Relaxed structures: InP

Biaxial strain was applied to InP in the (111) plane. Positive strain is tensile. The atoms and the rest of the lattice relaxed, so that the only stress is the imposed one.

InP (F-43m), -1.5% biaxial strain in the (111) plane, relaxed in PBEsol (Quantum ESPRESSO):
{"group": "R3m", "cell": {"a": 4.091, "c": 10.269}, "sites": [["In", "3a", 0, 0, 0.9986], ["P", "3a", 0, 0, 0.7514]]}

InP (F-43m), -1.5% biaxial strain in the (111) plane, relaxed in PBE (GPAW):
{"group": "R3m", "cell": {"a": 4.142, "c": 10.389}, "sites": [["In", "3a", 0, 0, 0.0013], ["P", "3a", 0, 0, 0.2487]]}

InP (F-43m), -0.75% biaxial strain in the (111) plane, relaxed in PBE (GPAW):
{"group": "R3m", "cell": {"a": 4.174, "c": 10.344}, "sites": [["In", "3a", 0, 0, 0.0006], ["P", "3a", 0, 0, 0.2494]]}

InP (F-43m), +0.75% biaxial strain in the (111) plane, relaxed in PBE (GPAW):
{"group": "R3m", "cell": {"a": 4.237, "c": 10.258}, "sites": [["In", "3a", 0, 0, 0.9994], ["P", "3a", 0, 0, 0.2506]]}

InP (F-43m), +1.5% biaxial strain in the (111) plane, relaxed in PBE (GPAW):
{"group": "R3m", "cell": {"a": 4.268, "c": 10.217}, "sites": [["In", "3a", 0, 0, 0.9988], ["P", "3a", 0, 0, 0.2512]]}

InP (F-43m), +1.5% biaxial strain in the (111) plane, other dimensions held, relaxed in PBE (GPAW):
{"group": "R3m", "cell": {"a": 4.268, "c": 10.301}, "sites": [["In", "3a", 0, 0, 0.9993], ["P", "3a", 0, 0, 0.2507]]}
